Relaxed structures: Zr2TiSiO8

One point defect at a time was put into Zr2TiSiO8: Ti vacancy; Zr vacancy (site 2 of 2). The perfect cell has 48 atoms. Its lattice was held, and the atoms relaxed.

Zr2TiSiO8 (Cmm2), relaxed in r2SCAN+D3(BJ):
{"group": "Cmm2", "cell": {"a": 6.482, "b": 6.543, "c": 6.109}, "sites": [["O", "4d", 0.1819, 0, 0.0364], ["O", "4d", 0.1913, 0, 0.4683], ["O", "4e", 0, 0.2867, 0.2645], ["O", "4e", 0, 0.3118, 0.7349], ["Si", "2a", 0, 0, 0.2556], ["Ti", "2b", 0, 0.5, 0.4848], ["Zr", "2a", 0, 0, 0.7433], ["Zr", "2b", 0, 0.5, 0.0083]]}

A neutral Ti vacancy in Zr2TiSiO8 (Cmm2), 48-atom cell, spin-polarized, relaxed in HSE06:
{"group": "Fmm2", "cell": {"a": 12.98, "b": 13.088, "c": 12.194}, "sites": [["O", "8c", 0, 0.0923, 0.8757], ["O", "8c", 0, 0.0999, 0.3728], ["O", "8c", 0, 0.1039, 0.1148], ["O", "8c", 0, 0.1266, 0.6268], ["O", "8d", 0.1525, 0, 0.0152], ["O", "8d", 0.158, 0, 0.7311], ["O", "8d", 0.1591, 0, 0.5238], ["O", "8d", 0.1601, 0, 0.234], ["O", "16e", 0.0933, 0.2445, 0.2317], ["O", "16e", 0.0976, 0.2459, 0.0165], ["O", "16e", 0.2466, 0.155, 0.3831], ["O", "16e", 0.2475, 0.1416, 0.6166], ["Si", "8c", 0, 0.2366, 0.124], ["Si", "8d", 0.243, 0, 0.1247], ["Ti", "4a", 0, 0, 0.0038], ["Ti", "8b", 0.25, 0.25, 0.0067], ["Zr", "4a", 0, 0, 0.256], ["Zr", "4a", 0, 0, 0.7383], ["Zr", "8b", 0.25, 0.25, 0.2464], ["Zr", "8c", 0, 0.2445, 0.3802], ["Zr", "8d", 0.2432, 0, 0.875]]}

A neutral Ti vacancy in Zr2TiSiO8 (Cmm2), 48-atom cell, spin-polarized, relaxed in PBEsol (doubtful):
{"group": "Fmm2", "cell": {"a": 12.986, "b": 13.109, "c": 12.196}, "sites": [["O", "8c", 0, 0.0942, 0.8716], ["O", "8c", 0, 0.0988, 0.3673], ["O", "8c", 0, 0.1074, 0.1113], ["O", "8c", 0, 0.1281, 0.6303], ["O", "8d", 0.1518, 0, 0.0141], ["O", "8d", 0.1585, 0, 0.5261], ["O", "8d", 0.1585, 0, 0.2309], ["O", "8d", 0.1603, 0, 0.7374], ["O", "16e", 0.0929, 0.2429, 0.2324], ["O", "16e", 0.0972, 0.248, 0.0167], ["O", "16e", 0.2492, 0.1556, 0.385], ["O", "16e", 0.2494, 0.1442, 0.1196], ["Si", "8c", 0, 0.2402, 0.1236], ["Si", "8d", 0.2498, 0, 0.1259], ["Ti", "4a", 0, 0, 0.9886], ["Ti", "8b", 0.25, 0.25, 0.0084], ["Zr", "4a", 0, 0, 0.2446], ["Zr", "4a", 0, 0, 0.7218], ["Zr", "8b", 0.25, 0.25, 0.2497], ["Zr", "8c", 0, 0.2464, 0.3801], ["Zr", "8d", 0.234, 0, 0.3846]]}

A neutral Ti vacancy in Zr2TiSiO8 (Cmm2), 48-atom cell, spin-polarized, relaxed in r2SCAN:
{"group": "Fmm2", "cell": {"a": 13.002, "b": 13.124, "c": 12.236}, "sites": [["O", "8c", 0, 0.0928, 0.8746], ["O", "8c", 0, 0.0997, 0.3722], ["O", "8c", 0, 0.105, 0.1141], ["O", "8c", 0, 0.128, 0.6285], ["O", "8d", 0.1527, 0, 0.0149], ["O", "8d", 0.1589, 0, 0.5256], ["O", "8d", 0.1591, 0, 0.7328], ["O", "8d", 0.1595, 0, 0.2328], ["O", "16e", 0.0934, 0.2437, 0.2316], ["O", "16e", 0.0977, 0.2463, 0.017], ["O", "16e", 0.2459, 0.1552, 0.3832], ["O", "16e", 0.2478, 0.1412, 0.6168], ["Si", "8c", 0, 0.2374, 0.1241], ["Si", "8d", 0.2437, 0, 0.1247], ["Ti", "4a", 0, 0, 0.0006], ["Ti", "8b", 0.25, 0.25, 0.0067], ["Zr", "4a", 0, 0, 0.2538], ["Zr", "4a", 0, 0, 0.7332], ["Zr", "8b", 0.25, 0.25, 0.2469], ["Zr", "8c", 0, 0.245, 0.3804], ["Zr", "8d", 0.2469, 0, 0.8765]]}

A neutral Ti vacancy in Zr2TiSiO8 (Cmm2), 48-atom cell, spin-polarized, relaxed in r2SCAN+D3(BJ):
{"group": "Fmm2", "cell": {"a": 12.965, "b": 13.085, "c": 12.218}, "sites": [["O", "8c", 0, 0.0929, 0.8745], ["O", "8c", 0, 0.0993, 0.373], ["O", "8c", 0, 0.1049, 0.1142], ["O", "8c", 0, 0.1278, 0.6277], ["O", "8d", 0.1529, 0, 0.0147], ["O", "8d", 0.1579, 0, 0.5258], ["O", "8d", 0.1591, 0, 0.7331], ["O", "8d", 0.1594, 0, 0.2326], ["O", "16e", 0.0934, 0.2437, 0.2315], ["O", "16e", 0.0978, 0.246, 0.017], ["O", "16e", 0.2449, 0.1553, 0.3833], ["O", "16e", 0.2477, 0.141, 0.6169], ["Si", "8c", 0, 0.2374, 0.124], ["Si", "8d", 0.244, 0, 0.1248], ["Ti", "4a", 0, 0, 0.0004], ["Ti", "8b", 0.25, 0.25, 0.0067], ["Zr", "4a", 0, 0, 0.2538], ["Zr", "4a", 0, 0, 0.733], ["Zr", "8b", 0.25, 0.25, 0.2469], ["Zr", "8c", 0, 0.2448, 0.3803], ["Zr", "8d", 0.2477, 0, 0.8767]]}

A neutral Zr vacancy (site 2 of 2) in Zr2TiSiO8 (Cmm2), 48-atom cell, spin-polarized, relaxed in HSE06:
{"group": "Fmm2", "cell": {"a": 12.98, "b": 13.088, "c": 12.194}, "sites": [["O", "8c", 0, 0.1376, 0.3691], ["O", "8c", 0, 0.1409, 0.8619], ["O", "8c", 0, 0.1544, 0.133], ["O", "8c", 0, 0.1574, 0.6294], ["O", "8d", 0.0864, 0, 0.9708], ["O", "8d", 0.0943, 0, 0.4872], ["O", "8d", 0.0957, 0, 0.7628], ["O", "8d", 0.0982, 0, 0.2771], ["O", "16e", 0.1547, 0.2482, 0.2667], ["O", "16e", 0.159, 0.2484, 0.9816], ["O", "16e", 0.2488, 0.1051, 0.869], ["O", "16e", 0.2495, 0.0943, 0.6348], ["Si", "4a", 0, 0, 0.3791], ["Si", "4a", 0, 0, 0.8658], ["Si", "8b", 0.25, 0.25, 0.3727], ["Ti", "8c", 0, 0.2362, 0.2475], ["Ti", "8d", 0.2442, 0, 0.7592], ["Zr", "4a", 0, 0, 0.6232], ["Zr", "8b", 0.25, 0.25, 0.1291], ["Zr", "8c", 0, 0.2408, 0.9974], ["Zr", "8d", 0.244, 0, 0.0006]]}

A neutral Zr vacancy (site 2 of 2) in Zr2TiSiO8 (Cmm2), 48-atom cell, spin-polarized, relaxed in PBEsol:
{"group": "Fmm2", "cell": {"a": 12.986, "b": 13.109, "c": 12.196}, "sites": [["O", "8c", 0, 0.14, 0.8613], ["O", "8c", 0, 0.1416, 0.374], ["O", "8c", 0, 0.1518, 0.1361], ["O", "8c", 0, 0.1585, 0.6293], ["O", "8d", 0.0915, 0, 0.9665], ["O", "8d", 0.0943, 0, 0.4849], ["O", "8d", 0.098, 0, 0.7598], ["O", "8d", 0.1006, 0, 0.2795], ["O", "16e", 0.1543, 0.2483, 0.2677], ["O", "16e", 0.1586, 0.2486, 0.9829], ["O", "16e", 0.2479, 0.0951, 0.1336], ["O", "16e", 0.249, 0.1087, 0.8703], ["Si", "4a", 0, 0, 0.3755], ["Si", "4a", 0, 0, 0.8635], ["Si", "8b", 0.25, 0.25, 0.3738], ["Ti", "8c", 0, 0.2385, 0.2491], ["Ti", "8d", 0.2371, 0, 0.2544], ["Zr", "4a", 0, 0, 0.6257], ["Zr", "8b", 0.25, 0.25, 0.1286], ["Zr", "8c", 0, 0.2348, 0.9988], ["Zr", "8d", 0.2439, 0, 0.9986]]}

A neutral Zr vacancy (site 2 of 2) in Zr2TiSiO8 (Cmm2), 48-atom cell, spin-polarized, relaxed in r2SCAN:
{"group": "Fmm2", "cell": {"a": 13.002, "b": 13.124, "c": 12.236}, "sites": [["O", "8c", 0, 0.1378, 0.3697], ["O", "8c", 0, 0.1401, 0.8619], ["O", "8c", 0, 0.1525, 0.1342], ["O", "8c", 0, 0.1581, 0.6293], ["O", "8d", 0.0916, 0, 0.9677], ["O", "8d", 0.0942, 0, 0.4872], ["O", "8d", 0.0967, 0, 0.762], ["O", "8d", 0.0991, 0, 0.2801], ["O", "16e", 0.1546, 0.2488, 0.2669], ["O", "16e", 0.159, 0.2478, 0.9813], ["O", "16e", 0.2498, 0.0947, 0.135], ["O", "16e", 0.2498, 0.1071, 0.3683], ["Si", "4a", 0, 0, 0.3797], ["Si", "4a", 0, 0, 0.8677], ["Si", "8b", 0.25, 0.25, 0.3726], ["Ti", "8c", 0, 0.2375, 0.2483], ["Ti", "8d", 0.246, 0, 0.7576], ["Zr", "4a", 0, 0, 0.6234], ["Zr", "8b", 0.25, 0.25, 0.1285], ["Zr", "8c", 0, 0.2368, 0.998], ["Zr", "8d", 0.2429, 0, 0.0005]]}

A neutral Zr vacancy (site 2 of 2) in Zr2TiSiO8 (Cmm2), 48-atom cell, spin-polarized, relaxed in r2SCAN+D3(BJ) (doubtful):
{"group": "Fmm2", "cell": {"a": 12.965, "b": 13.085, "c": 12.218}, "sites": [["O", "8c", 0, 0.1377, 0.3698], ["O", "8c", 0, 0.1397, 0.8616], ["O", "8c", 0, 0.1516, 0.1345], ["O", "8c", 0, 0.1583, 0.6292], ["O", "8d", 0.0909, 0, 0.968], ["O", "8d", 0.0944, 0, 0.4869], ["O", "8d", 0.097, 0, 0.7617], ["O", "8d", 0.0992, 0, 0.2796], ["O", "16e", 0.1544, 0.2487, 0.2671], ["O", "16e", 0.1588, 0.2481, 0.9815], ["O", "16e", 0.2496, 0.0947, 0.1349], ["O", "16e", 0.2499, 0.1073, 0.8688], ["Si", "4a", 0, 0, 0.3792], ["Si", "4a", 0, 0, 0.8667], ["Si", "8b", 0.25, 0.25, 0.3727], ["Ti", "8c", 0, 0.2374, 0.2484], ["Ti", "8d", 0.2465, 0, 0.7573], ["Zr", "4a", 0, 0, 0.6233], ["Zr", "8b", 0.25, 0.25, 0.1285], ["Zr", "8c", 0, 0.2357, 0.9983], ["Zr", "8d", 0.2435, 0, 0.0003]]}
